Relaxed structures: PbTiO3

In PbTiO3, every Ti atom was replaced by Zr or Sn. Each began in the structure of PbTiO3, and the atoms and the lattice relaxed within its symmetry.

PbZrO3 (P4mm), held on the lattice of PbTiO3, relaxed in PBEsol (Quantum ESPRESSO) (doubtful):
{"group": "P4mm", "cell": {"a": 3.862, "c": 4.255}, "sites": [["O", "1b", 0.5, 0.5, 0.0443], ["O", "2c", 0, 0.5, 0.4724], ["Pb", "1a", 0, 0, 0.1123], ["Zr", "1b", 0.5, 0.5, 0.5888]]}
